Zn3Al2Ge3N8 (Pm)

The starting structure is that of InGa3N4 (P3m1), with Ga replaced by equal parts of Zn and Ge and In replaced by Al in one ordered arrangement.

We optimised the atoms and lattice with plane-wave PBEsol in VASP, keeping the symmetry. For comparison we relaxed it with the machine-learned potential MACE-MPA-0.

Computing times, on virtual CPUs of a shared server
Method | k-points | One run
PBEsol (VASP) | 6×11×3 | 4.1 min on 4 CPUs
MACE-MPA-0 | n/a | under 1 s on 1 CPU
One run is the wall time to compute the 16-atom cell from scratch, at fixed geometry with those k-points, plus any analysis of its bands, orbitals and charges, which differs between methods.

The density of states is a broadened average over interpolated bands, and can be 20% or more from the value at the Fermi level itself. The k-mesh alone can make changes of about 3% in the density of states, so its trend here is hardly resolved.

Property | Method and value
Formation energy (eV/atom) | PBEsol gives −0.367, MACE-MPA-0 gives −0.294
Volume per atom (Å³) | PBEsol gives 11.47, MACE-MPA-0 gives 12.29
Bulk modulus (GPa) | MACE-MPA-0 gives 98
Density of states within 0.4 eV of E_F (states/eV per atom) | PBEsol gives 0.14

It has no band gap in PBEsol. In GPAW, PBEsol gives a formation energy of −0.323 eV/atom.

At 0 K, MACE-MPA-0 finds no imaginary vibration in a supercell of 32 atoms.

The crystal is monoclinic (Pm). Its primitive cell in extended XYZ format, in Å:
16
Lattice="5.5695 0 0 0 -3.164 0 0.0392 0 -10.4156" pbc="T T T"
N 0.929 -1.582 -0.664
N 0.877 -1.582 -5.691
N 5.581 0 -3.182
N 5.599 0 -8.53
N 3.736 0 -0.66
N 3.807 0 -5.767
N 2.782 -1.582 -3.097
N 2.819 -1.582 -8.543
Al 5.607 0 -10.323
Al 2.835 -1.582 -10.334
Zn 0.983 -1.582 -7.933
Zn 3.756 0 -7.868
Zn 2.81 -1.582 -5.37
Ge 0.959 -1.582 -2.517
Ge 5.529 0 -5.366
Ge 3.707 0 -2.519